Crystal record: Co2P (Fm-3m)

Co2P was modelled from Rh2P (Fm-3m) by replacing Rh by Co.

Method
The geometry is from PBE (VASP, 450 eV cutoff) under symmetry constraints. Values from the machine-learned potential MACE-MPA-0, r2SCAN (GPAW) and PBEsol (Quantum ESPRESSO) follow a separate relaxation.

Computing times, on virtual CPUs of a shared server
Method | k-points | One run
PBE (VASP) | 12×12×12 | not given
PBEsol (Quantum ESPRESSO) | 12×12×12 | 70 s on 1 CPU
r2SCAN (GPAW) | 12×12×12 | not given
MACE-MPA-0 | n/a | under 1 s on 1 CPU
One run is the wall time to compute the 3-atom cell from scratch, at fixed geometry with those k-points, plus any analysis of its bands, orbitals and charges, which differs between methods.

The density of states is a broadened average over interpolated bands, and can be 20% or more from the value at the Fermi level itself. The properties listed below are for a state with no moment on Co. The formation energy's elemental references include orthorhombic P. The Fermi velocity is from interpolated bands, which at times puts it 10 to 20% too low.

Structure
The crystal is cubic (Fm-3m). Its primitive cell in extended XYZ format, in Å:
3
Lattice="0 2.5769 2.5769 2.5769 0 2.5769 2.5769 2.5769 0" pbc="T T T"
P 0 0 0
Co 1.288 1.288 1.288
Co 3.865 3.865 3.865

Properties
Property | PBE | MACE-MPA-0 | r2SCAN | PBEsol
Formation energy (eV/atom) | −0.585 | −0.558 | n/a | n/a
Volume per atom (Å³) | 11.41 | 11.35 | 11.21 | 11.00
Bulk modulus (GPa) | 222 | 208 | n/a | n/a
Density of states at E_F (states/eV per atom) | 0.54 | n/a | 0.46 | 0.51
Shear modulus (GPa) | 112 | 101 | n/a | n/a
Debye temperature from elasticity (K) | 581 | 550 | n/a | n/a
Highest phonon at Γ (cm⁻¹) | 400 | 393 | n/a | 419
Mean Fermi velocity (10⁵ m/s) | 4.7 | n/a | 5.6 | 5.0

It has no band gap in PBE, and the states at the Fermi level are mainly Co d.

Stability
At 0 K, PBE finds no imaginary vibration at the zone centre.